Crystal record: LiScTe2 (P-3m1)

LiScTe2 was derived from LiScS2 (P-3m1) by replacing S by Te.

r2SCAN: meta-GGA DFT (VASP), gave the structure
HSE06: hybrid DFT (VASP), at the r2SCAN geometry

Computing times, on virtual CPUs of a shared Intel Xeon server
Method | k-points | One run
r2SCAN (VASP) | 9×9×5 | not given
TASK (GPAW) | 9×9×5 | 71 s on 2 CPUs
rSCAN (GPAW) | 9×9×5 | 1.8 min on 2 CPUs
r2SCAN0 (VASP) | 5×5×3 | not given
HSE06 (VASP) | 5×5×3 | not given
RPA@r2SCAN (VASP) | n/a | not given
One run is the wall time to compute the 4-atom cell from scratch, at fixed geometry with those k-points, plus any analysis of its bands, orbitals and charges, which differs between methods. Semilocal runs correct the energies, forces and stresses of HSE06 (VASP) for a coarse k-mesh, and a single run's time leaves them out. The RPA's time for a cell covers about twenty starts of its program, on the primitive cell and several k-meshes, which count as one run.

Spin-orbit coupling is left out of the gap, though the crystal holds Te. A mobility here is the drift mobility that phonons alone allow, with no impurities, defects or alloy disorder; a Hall mobility can be 0.6 to 2 times that. It is from the Boltzmann equation at the r2SCAN geometry, with bands fitted to a separate HSE06 run and spin–orbit coupling added. The phonons and couplings are PBEsol's, as the program for them takes no meta-GGA. The phonons are adjusted to match the speeds of sound and zone-centre vibrations of r2SCAN (VASP), and PBEsol's permittivity is lowered by a rule tuned to measured ones. In tests with r2SCAN the mobility was 0.7 to 1.2 times the highest measured one for the purest crystals (Si, Ge, GaAs and InP). Across 33 crystals this ratio was typically 1.3, as it was with PBEsol, and between 0.8 and 5 in four cases out of five. A change of under about 10% can be numerical. The HSE06 k-mesh is coarse, which can put its gap about 0.05 eV off.

The crystal is trigonal (P-3m1). Its primitive cell in extended XYZ format, in Å:
4
Lattice="4.1504 0 0 -2.0752 3.5944 0 0 0 6.9736" pbc="T T T"
Li 0 0 0
Te 0 2.396 1.782
Te 2.075 1.198 5.192
Sc 0 0 3.487

Property | r2SCAN | HSE06
Band gap (eV) | 0.82 | 1.25
Formation energy (eV/atom) | −1.411 | n/a
Volume per atom (Å³) | 26.01 | n/a
Electron mobility at 300 K (mean over directions), in cm²/(V s) | 47.1 | n/a

In r2SCAN the gap is indirect; the valence edge is mainly Te p; the conduction edge is mainly Sc d. r2SCAN0 typically makes a semiconductor's gap 0.7 eV too wide. The hybrid r2SCAN0 in the program VASP disagrees on the band gap, giving 2.14 eV. PBEsol in the program Quantum ESPRESSO disagrees on the band gap, giving 0.31 eV.

At 0 K, r2SCAN finds no imaginary vibration at the zone centre. The RPA's numerical error is about 5 meV per atom in a crystal with a clear gap and 15 in one without, or at times three times that, so it doesn't resolve smaller differences. In RPA@r2SCAN (VASP), at the r2SCAN geometry, this crystal's formation energy from the elements is −1.378 eV/atom.